Relaxed structures: Ti2MoWAg6Al6

A uniaxial stress strained Ti2MoWAg6Al6 along [010]. Positive strain is tensile. Indices refer to the conventional cell of the ordered crystal (Fmmm). The atoms and the rest of the lattice relaxed, so that the only stress is the imposed one.

Ti2MoWAg6Al6 (Fmmm), relaxed in r2SCAN:
{"group": "Fmmm", "cell": {"a": 8.073, "b": 8.322, "c": 15.389}, "sites": [["Ag", "8e", 0.25, 0.25, 0], ["Ag", "16m", 0, 0.2497, 0.1271], ["Al", "8i", 0, 0, 0.2506], ["Al", "16n", 0.2492, 0, 0.1173], ["Mo", "4b", 0, 0, 0.5], ["Ti", "8f", 0.25, 0.25, 0.25], ["W", "4a", 0, 0, 0]]}

Ti2MoWAg6Al6 (Fmmm), -2.4% uniaxial strain along [010], relaxed in PBEsol:
{"group": "Fmmm", "cell": {"a": 7.991, "b": 8.014, "c": 15.78}, "sites": [["Ag", "8e", 0.25, 0.25, 0], ["Ag", "16m", 0, 0.2499, 0.1271], ["Al", "8i", 0, 0, 0.2503], ["Al", "16n", 0.2498, 0, 0.1172], ["Mo", "4b", 0, 0, 0.5], ["Ti", "8f", 0.25, 0.25, 0.25], ["W", "4a", 0, 0, 0]]}

Ti2MoWAg6Al6 (Fmmm), -2.4% uniaxial strain along [010], relaxed in r2SCAN:
{"group": "Fmmm", "cell": {"a": 8.015, "b": 8.124, "c": 15.778}, "sites": [["Ag", "8e", 0.25, 0.25, 0], ["Ag", "16m", 0, 0.2499, 0.1273], ["Al", "8i", 0, 0, 0.2506], ["Al", "16n", 0.2491, 0, 0.1173], ["Mo", "4b", 0, 0, 0.5], ["Ti", "8f", 0.25, 0.25, 0.25], ["W", "4a", 0, 0, 0]]}

Ti2MoWAg6Al6 (Fmmm), -1.2% uniaxial strain along [010], relaxed in PBEsol:
{"group": "Fmmm", "cell": {"a": 7.978, "b": 8.113, "c": 15.667}, "sites": [["Ag", "8e", 0.25, 0.25, 0], ["Ag", "16m", 0, 0.2498, 0.1268], ["Al", "8i", 0, 0, 0.2503], ["Al", "16n", 0.2499, 0, 0.1173], ["Mo", "4b", 0, 0, 0.5], ["Ti", "8f", 0.25, 0.25, 0.25], ["W", "4a", 0, 0, 0]]}

Ti2MoWAg6Al6 (Fmmm), -1.2% uniaxial strain along [010], relaxed in r2SCAN:
{"group": "Fmmm", "cell": {"a": 8.021, "b": 8.224, "c": 15.627}, "sites": [["Ag", "8e", 0.25, 0.25, 0], ["Ag", "16m", 0, 0.2498, 0.1271], ["Al", "8i", 0, 0, 0.2506], ["Al", "16n", 0.2491, 0, 0.1173], ["Mo", "4b", 0, 0, 0.5], ["Ti", "8f", 0.25, 0.25, 0.25], ["W", "4a", 0, 0, 0]]}

Ti2MoWAg6Al6 (Fmmm), +1.2% uniaxial strain along [010], relaxed in PBEsol:
{"group": "Fmmm", "cell": {"a": 7.996, "b": 8.31, "c": 15.375}, "sites": [["Ag", "8e", 0.25, 0.25, 0], ["Ag", "16m", 0, 0.2497, 0.1264], ["Al", "8i", 0, 0, 0.2503], ["Al", "16n", 0.2499, 0, 0.1172], ["Mo", "4b", 0, 0, 0.5], ["Ti", "8f", 0.25, 0.25, 0.25], ["W", "4a", 0, 0, 0]]}

Ti2MoWAg6Al6 (Fmmm), +1.2% uniaxial strain along [010], relaxed in r2SCAN (doubtful: it relaxed to a cell whose proportions differ from the given one's by over 8%):
{"group": "Fmmm", "cell": {"a": 8.423, "b": 8.466, "c": 14.411}, "sites": [["Ag", "8e", 0.25, 0.25, 0], ["Ag", "16n", 0.2489, 0, 0.1291], ["Al", "8i", 0, 0, 0.251], ["Al", "16m", 0, 0.2493, 0.1161], ["Mo", "4b", 0, 0, 0.5], ["Ti", "8f", 0.25, 0.25, 0.25], ["W", "4a", 0, 0, 0]]}

Ti2MoWAg6Al6 (Fmmm), +2.4% uniaxial strain along [010], relaxed in PBEsol:
{"group": "Fmmm", "cell": {"a": 8.089, "b": 8.408, "c": 15.065}, "sites": [["Ag", "8e", 0.25, 0.25, 0], ["Ag", "16m", 0, 0.2495, 0.1267], ["Al", "8i", 0, 0, 0.2503], ["Al", "16n", 0.2499, 0, 0.1171], ["Mo", "4b", 0, 0, 0.5], ["Ti", "8f", 0.25, 0.25, 0.25], ["W", "4a", 0, 0, 0]]}

Ti2MoWAg6Al6 (Fmmm), +2.4% uniaxial strain along [010], other dimensions held, relaxed in PBEsol:
{"group": "Fmmm", "cell": {"a": 7.976, "b": 8.408, "c": 15.541}, "sites": [["Ag", "8e", 0.25, 0.25, 0], ["Ag", "16m", 0, 0.2496, 0.1257], ["Al", "8i", 0, 0, 0.2504], ["Al", "16n", 0.2498, 0, 0.1169], ["Mo", "4b", 0, 0, 0.5], ["Ti", "8f", 0.25, 0.25, 0.25], ["W", "4a", 0, 0, 0]]}

Ti2MoWAg6Al6 (Fmmm), +2.4% uniaxial strain along [010], other dimensions held, relaxed in r2SCAN:
{"group": "Fmmm", "cell": {"a": 8.077, "b": 8.523, "c": 15.376}, "sites": [["Ag", "8e", 0.25, 0.25, 0], ["Ag", "16m", 0, 0.2495, 0.1264], ["Al", "8i", 0, 0, 0.2509], ["Al", "16n", 0.249, 0, 0.117], ["Mo", "4b", 0, 0, 0.5], ["Ti", "8f", 0.25, 0.25, 0.25], ["W", "4a", 0, 0, 0]]}
